Relaxed structures: Hf3W3Sb2

In Hf3W3Sb2, a fraction x of the Sb atoms was replaced by Bi. Every composition used one cell of 16 atoms with 4 of these sites, and the atoms and the lattice relaxed.

Hf3W3Sb2 (R32), relaxed in PBE (Quantum ESPRESSO):
{"group": "R32", "cell": {"a": 7.511, "c": 9.271}, "sites": [["Hf", "9e", 0, 0.2552, 0.5], ["Sb", "6c", 0, 0, 0.255], ["W", "9d", 0, 0.7559, 0]]}

Hf3W3BiSb (R3), relaxed in PBE (Quantum ESPRESSO):
{"group": "R3", "cell": {"a": 7.561, "c": 9.384}, "sites": [["Bi", "3a", 0, 0, 0.7427], ["Hf", "9b", 0.0776, 0.4095, 0.166], ["Sb", "3a", 0, 0, 0.2573], ["W", "9b", 0.0021, 0.7599, 0.0007]]}

Hf3W3Bi2 (R32), relaxed in PBE (Quantum ESPRESSO):
{"group": "R32", "cell": {"a": 7.6, "c": 9.532}, "sites": [["Bi", "6c", 0, 0, 0.261], ["Hf", "9e", 0, 0.2582, 0.5], ["W", "9d", 0, 0.7645, 0]]}
